Computed properties of MgYAuPb (F-43m)

MgYAuPb was derived from MgYAuIn (F-43m; itself made from MgSmCd2 by substitution) by replacing In by Pb.

How was it computed?
The geometry is from PBE (VASP, 450 eV cutoff) under symmetry constraints. Values from the machine-learned potential PET-OMat-S follow a separate relaxation.

Computing times, on virtual CPUs of a shared server
Method | k-points | One run
PBE (VASP) | 9×9×9 | 48 s on 1 CPU
LAK (VASP) | 9×9×9 | 4.8 min on 1 CPU
PET-OMat-S | n/a | under 1 s on 1 CPU
One run is the wall time to compute the 4-atom cell from scratch, at fixed geometry with those k-points, plus any analysis of its bands, orbitals and charges, which differs between methods.

What does the calculation predict?
Method | Formation energy (eV/atom) | Volume per atom (Å³) | Bulk modulus (GPa)
PBE | −0.518 | 23.71 | n/a
PET-OMat-S | −0.548 | 23.66 | 66

It has no band gap in PBE.

What is known of its stability?
At 0 K, PET-OMat-S finds no imaginary vibration in a supercell of 32 atoms.

Where are the atoms?
data_MgYAuPb
_symmetry_space_group_name_H-M 'F-43m'
_symmetry_Int_Tables_number 216
_cell_length_a 7.239
_cell_length_b 7.239
_cell_length_c 7.239
_cell_angle_alpha 90
_cell_angle_beta 90
_cell_angle_gamma 90
loop_
_atom_site_label
_atom_site_fract_x
_atom_site_fract_y
_atom_site_fract_z
Mg1 0 0 0.5
Y1 0 0 0
Pb1 0.25 0.25 0.25
Au1 0.25 0.25 0.75